Relaxed structures: Fe3C

One point defect at a time was put into Fe3C: B interstitial; O interstitial. The perfect cell has 24 atoms. Its lattice was held, and the atoms relaxed.

A neutral B interstitial in Fe3C (P6322), 24-atom cell, spin-polarized, relaxed in r2SCAN:
{"group": "R3", "cell": {"a": 8.08, "c": 12.962}, "sites": [["B", "3a", 0, 0, 0.6043], ["C", "3a", 0, 0, 0.0905], ["C", "3a", 0, 0, 0.4147], ["C", "3a", 0, 0, 0.7397], ["C", "9b", 0.0038, 0.6594, 0.5848], ["Fe", "9b", 0.0822, 0.5331, 0.3368], ["Fe", "9b", 0.1051, 0.548, 0.0028], ["Fe", "9b", 0.1064, 0.5464, 0.6738], ["Fe", "9b", 0.2045, 0.4385, 0.8392], ["Fe", "9b", 0.2155, 0.4413, 0.4957], ["Fe", "9b", 0.2206, 0.7792, 0.1705]]}

A neutral B interstitial in Fe3C (P6322), 24-atom cell, spin-polarized, relaxed in PBEsol:
{"group": "R3", "cell": {"a": 7.918, "c": 12.748}, "sites": [["B", "3a", 0, 0, 0.937], ["C", "3a", 0, 0, 0.0729], ["C", "3a", 0, 0, 0.4207], ["C", "3a", 0, 0, 0.7486], ["C", "9b", 0.0012, 0.6603, 0.9179], ["Fe", "9b", 0.081, 0.5364, 0.6729], ["Fe", "9b", 0.1048, 0.2245, 0.3366], ["Fe", "9b", 0.1066, 0.5475, 0.3356], ["Fe", "9b", 0.2094, 0.4418, 0.1709], ["Fe", "9b", 0.2163, 0.4397, 0.5029], ["Fe", "9b", 0.2188, 0.4449, 0.832]]}

A neutral O interstitial in Fe3C (P6322), 24-atom cell, spin-polarized, relaxed in r2SCAN:
{"group": "R32", "cell": {"a": 8.08, "c": 12.962}, "sites": [["C", "9d", 0, 0.6687, 0], ["C", "9e", 0, 0.3431, 0.5], ["Fe", "18f", 0.1005, 0.2277, 0.5931], ["Fe", "18f", 0.1013, 0.8931, 0.915], ["Fe", "18f", 0.102, 0.8923, 0.249], ["O", "3b", 0, 0, 0.5]]}

A neutral O interstitial in Fe3C (P6322), 24-atom cell, spin-polarized, relaxed in PBEsol:
{"group": "R32", "cell": {"a": 7.918, "c": 12.748}, "sites": [["C", "9d", 0, 0.3433, 0], ["C", "9e", 0, 0.6691, 0.5], ["Fe", "18f", 0.103, 0.8935, 0.4161], ["Fe", "18f", 0.1047, 0.8926, 0.7501], ["Fe", "18f", 0.1048, 0.5491, 0.7521], ["O", "3a", 0, 0, 0]]}
